Cubic FeNi2Te4 from first principles

This crystal was derived from FeNi2S4 (Fd-3m) by replacing S by Te.

How was it computed?
The geometry is from PBEsol (VASP, 450 eV cutoff) under symmetry constraints. Values from the machine-learned potential MACE-MPA-0 follow a separate relaxation.

Computing times, on virtual CPUs of a shared server
Method | k-points | One run
PBEsol (VASP) | 6×6×6 | not given
r2SCAN (GPAW) | 6×6×6 | 11 min on 8 CPUs
MACE-MPA-0 | n/a | under 1 s on 1 CPU
One run is the wall time to compute the 14-atom cell from scratch, at fixed geometry with those k-points, plus any analysis of its bands, orbitals and charges, which differs between methods.

The density of states is a broadened average over interpolated bands, and can be 20% or more from the value at the Fermi level itself. The properties listed below are for a state with no moment on Fe or Ni.

Where are the atoms?
The crystal is cubic (Fd-3m). Its primitive cell in POSCAR format:
FeNi2Te4
1.0
-3.709 -5.2453 3.709
3.709 -5.2453 3.709
0 0 7.418
Te Fe Ni
8 2 4
Direct
0.881 0.881 0.881
0.893 0.369 0.369
0.369 0.893 0.369
0.369 0.369 0.893
0.881 0.357 0.881
0.881 0.881 0.357
0.357 0.881 0.881
0.369 0.369 0.369
0.75 0.75 0.75
0.5 0.5 0.5
0.125 0.125 0.125
0.625 0.125 0.125
0.125 0.625 0.125
0.125 0.125 0.625

What is known of its stability?
At 0 K, MACE-MPA-0 finds no imaginary vibration at the zone centre.

What does the calculation predict?
Property | Method and value
Formation energy (eV/atom) | PBEsol gives −0.141, MACE-MPA-0 gives −0.154
Volume per atom (Å³) | PBEsol gives 20.62, MACE-MPA-0 gives 21.49
Bulk modulus (GPa) | MACE-MPA-0 gives 55
Density of states within 0.4 eV of E_F (states/eV per atom) | PBEsol gives 0.61

It has no band gap in PBEsol, and the states at the Fermi level are mainly Fe d, Ni d and Te p.